Relaxed structures: MgAl4

Films of MgAl4 with (010) faces were cut to different thicknesses. Each has the bulk's composition, and bare surfaces. Indices refer to the conventional cell of the ordered crystal (P-1). On the cubic axes of the simpler crystal in which Mg and Al aren't told apart, (010) is of the type {331}. The in-plane lattice was held at the bulk's, and all atoms relaxed.

The (010) surface of MgAl4 (P-1), 4.7 Å film, relaxed in PBEsol (VASP):
5
Lattice="6.4857 -0.0037 0 -0.6441 2.8248 0 0 0 16.7967" pbc="T T F"
Al 1.797 0.394 6.512
Al 5.865 1.323 7.452
Mg 3.253 2.214 8.398
Al 1.285 0.279 9.345
Al 5.352 1.208 10.285

The (010) surface of MgAl4 (P-1), 9.4 Å film, relaxed in PBEsol (VASP):
10
Lattice="6.4857 -0.0037 0 -0.6441 2.8248 0 0 0 21.5091" pbc="T T F"
Al 1.61 0.336 6.605
Al 5.818 1.299 7.707
Mg 3.17 2.18 8.214
Al 1.289 0.261 9.418
Al 5.189 1.154 10.385
Al 2.625 2.054 11.124
Al 0.683 0.126 12.091
Mg 4.644 1.028 13.295
Al 1.996 1.909 13.802
Al 0.362 0.051 14.905

The (010) surface of MgAl4 (P-1), 14.1 Å film, relaxed in PBEsol (VASP):
15
Lattice="6.4857 -0.0037 0 -0.6441 2.8248 0 0 0 26.2215" pbc="T T F"
Al 1.719 0.337 6.668
Al 5.889 1.29 7.637
Mg 3.253 2.174 8.269
Al 1.31 0.246 9.444
Al 5.25 1.147 10.333
Al 2.606 2.03 11.181
Al 0.713 0.115 12.181
Mg 4.561 0.995 13.111
Al 1.923 1.878 14.04
Al -0.614 2.788 15.04
Al 3.872 0.842 15.889
Al 1.325 1.747 16.778
Mg 5.225 2.64 17.953
Al 3.233 0.699 18.584
Al 0.917 1.656 19.553

The (010) surface of MgAl4 (P-1), 18.8 Å film, relaxed in PBEsol (VASP):
20
Lattice="6.4857 -0.0037 0 -0.6441 2.8248 0 0 0 30.934" pbc="T T F"
Al 1.703 0.334 6.586
Al 5.885 1.289 7.606
Mg 3.234 2.168 8.228
Al 1.308 0.243 9.4
Al 5.25 1.14 10.313
Al 2.594 2.021 11.15
Al 0.725 0.103 12.168
Mg 4.553 0.977 13.102
Al 1.936 1.866 14.072
Al -0.579 2.775 14.998
Al 3.878 0.824 15.936
Al 1.364 1.733 16.862
Mg 5.232 2.618 17.831
Al 3.219 0.671 18.766
Al 0.705 1.578 19.784
Al 4.535 2.455 20.621
Al 2.635 0.531 21.534
Mg 0.065 1.431 22.706
Al 3.9 2.307 23.328
Al 2.24 0.441 24.348
